Relaxed structures from a DFT study of Si on As's site in AlAs (F-43m)

They can include metastable forms and reference structures, such as a clean host or a free molecule. Learned potentials proposed many of the starting structures, and made any amorphous part.

A periodic cell (Al27As26Si, net moment 1 μB), relaxed in DD-RSH-CAM:
54
Lattice="-8.5181 0 8.5181 0 8.5181 8.5181 -8.5181 8.5181 0" pbc="T T T"
Al -8.52 5.678 2.845
Al -2.834 5.675 2.844
Al -5.678 8.516 2.843
As -9.91 9.935 4.238
As -4.26 4.251 4.255
As -7.089 7.08 4.271
Al -2.837 2.855 5.678
Al -11.353 5.676 5.679
Al -5.671 5.675 5.681
Al 0 5.677 5.677
Al -8.501 8.51 5.674
Al -2.835 8.513 5.68
As -7.11 4.275 7.091
As -9.946 7.118 7.09
As -4.26 7.096 7.102
As -12.796 9.934 7.121
As -7.093 9.942 7.093
As -9.932 12.77 7.101
Al -5.709 2.899 8.546
Al -14.187 5.678 8.514
Al -8.526 5.697 8.508
Al -2.838 5.676 8.514
Al -17.024 8.518 8.519
Al -11.362 8.512 8.534
Al -5.675 8.519 8.518
Al -8.511 11.352 8.522
As -9.937 4.274 9.926
As -12.764 7.082 9.946
As -7.095 7.099 9.937
Si -15.616 9.874 9.937
As -9.941 9.942 9.941
As -4.25 9.941 9.934
As -7.097 12.785 9.937
As -9.943 15.6 9.929
As -12.771 12.792 9.954
Al -8.477 2.9 11.33
Al -2.826 8.514 11.342
Al -8.515 8.519 11.357
Al -11.362 11.35 11.369
Al -5.68 11.352 11.352
Al -14.181 14.218 11.37
As -9.93 7.097 12.774
As -12.764 9.925 12.788
As -7.099 9.942 12.781
As -15.595 12.794 12.786
As -9.939 12.775 12.779
As -12.76 15.639 12.787
Al -5.689 8.512 14.201
Al -14.179 11.351 14.193
Al -8.527 11.351 14.203
As -9.941 9.923 15.608
As -12.767 12.775 15.616
As -15.618 15.598 15.605
Al -11.343 11.35 17.027

A periodic cell (Al27As26Si, charge +1), relaxed in DD-RSH-CAM:
54
Lattice="-8.5181 0 8.5181 0 8.5181 8.5181 -8.5181 8.5181 0" pbc="T T T"
Al -5.67 5.68 0.009
Al -2.826 0.01 2.816
Al -8.508 5.679 2.847
Al -2.83 5.684 2.859
Al -5.657 8.513 2.869
As -9.878 9.929 4.218
As -4.261 4.245 4.256
As -7.083 7.076 4.277
Al -2.833 2.879 5.684
Al -11.346 5.689 5.69
Al -5.659 5.682 5.689
Al -0.004 5.684 5.683
Al -8.478 8.524 5.685
Al -2.832 8.518 5.687
As -7.126 4.284 7.094
As -9.944 7.141 7.093
As -4.255 7.099 7.108
As -7.08 9.948 7.105
As -9.923 12.761 7.113
As -12.819 9.926 7.156
Al -8.525 5.728 8.513
Al -2.833 5.684 8.511
Al -5.668 8.526 8.526
Al -8.499 11.349 8.537
Al -5.712 2.976 8.562
Al -11.353 8.524 8.559
As -9.938 4.282 9.914
As -7.091 7.112 9.944
Si -15.613 9.814 9.948
As -4.247 9.95 9.934
As -7.089 12.784 9.946
As -9.94 15.595 9.939
As -12.762 7.079 9.954
As -9.931 9.947 9.955
As -12.761 12.8 9.984
Al -8.46 2.975 11.325
Al -5.656 5.734 11.381
Al -8.511 8.524 11.367
Al -11.348 11.349 11.385
Al -5.682 11.346 11.355
As -9.929 7.099 12.783
As -12.759 9.927 12.797
As -7.103 9.948 12.789
As -15.57 12.803 12.799
As -9.934 12.789 12.785
As -12.748 15.656 12.801
Al -5.699 8.524 14.204
Al -14.167 11.352 14.209
Al -8.532 11.354 14.203
As -9.94 9.926 15.611
As -12.765 12.788 15.623
As -15.614 15.593 15.61
Al -8.523 8.512 17.019
Al -11.346 11.353 17.025
